Relaxed structures: In4PAsSb2

One point defect at a time was put into strained In4PAsSb2: Sb-on-P antisite; Sb-on-As antisite. The perfect cell has 32 atoms. Its lattice was held, and the atoms relaxed.

In4PAsSb2 (P3m1), under -0.75% of biaxial strain in the (0001) plane (on the ordered crystal's own axes), relaxed in PBEsol (VASP):
{"group": "P3m1", "cell": {"a": 4.369, "c": 14.599}, "sites": [["As", "1c", "2/3", "1/3", 0.1773], ["In", "1b", "1/3", "2/3", 0.2337], ["In", "1b", "1/3", "2/3", 0.7715], ["In", "1c", "2/3", "1/3", 0.5033], ["In", "1c", "2/3", "1/3", 0.9954], ["P", "1b", "1/3", "2/3", 0.9458], ["Sb", "1b", "1/3", "2/3", 0.4277], ["Sb", "1c", "2/3", "1/3", 0.695]]}

A neutral Sb-on-P antisite in In4PAsSb2 (P3m1), under -0.75% of biaxial strain in the (0001) plane (on the ordered crystal's own axes), 32-atom cell, relaxed in PBEsol (VASP):
{"group": "P3m1", "cell": {"a": 8.738, "c": 14.599}, "sites": [["As", "1b", "1/3", "2/3", 0.1771], ["As", "3d", 0.3359, 0.168, 0.1809], ["In", "1a", 0, 0, 0.2335], ["In", "1a", 0, 0, 0.7527], ["In", "1b", "1/3", "2/3", 0.5089], ["In", "1b", "1/3", "2/3", 0.9958], ["In", "3d", 0.0022, 0.5011, 0.2353], ["In", "3d", 0.3366, 0.1683, 0.4999], ["In", "3d", 0.3505, 0.1752, 0.0002], ["In", "3d", 0.5012, 0.0024, 0.7727], ["P", "3d", 0.5004, 0.0007, 0.9466], ["Sb", "1a", 0, 0, 0.4279], ["Sb", "1a", 0, 0, 0.9417], ["Sb", "1b", "1/3", "2/3", 0.6998], ["Sb", "3d", 0.0052, 0.5026, 0.4277], ["Sb", "3d", 0.3408, 0.1704, 0.6906]]}

A neutral Sb-on-As antisite in In4PAsSb2 (P3m1), under -0.75% of biaxial strain in the (0001) plane (on the ordered crystal's own axes), 32-atom cell, relaxed in PBEsol (VASP):
{"group": "P3m1", "cell": {"a": 8.738, "c": 14.599}, "sites": [["As", "3d", 0.0004, 0.5002, 0.1766], ["In", "1a", 0, 0, 0.5014], ["In", "1a", 0, 0, 0.987], ["In", "1c", "2/3", "1/3", 0.2329], ["In", "1c", "2/3", "1/3", 0.7747], ["In", "3d", 0.0019, 0.5009, 0.9946], ["In", "3d", 0.1671, 0.3341, 0.769], ["In", "3d", 0.1734, 0.3468, 0.2381], ["In", "3d", 0.5016, 0.0031, 0.505], ["P", "1c", "2/3", "1/3", 0.9485], ["P", "3d", 0.1675, 0.3349, 0.9429], ["Sb", "1a", 0, 0, 0.1778], ["Sb", "1a", 0, 0, 0.6934], ["Sb", "1c", "2/3", "1/3", 0.4264], ["Sb", "3d", 0.1684, 0.3368, 0.4305], ["Sb", "3d", 0.5015, 0.003, 0.6956]]}
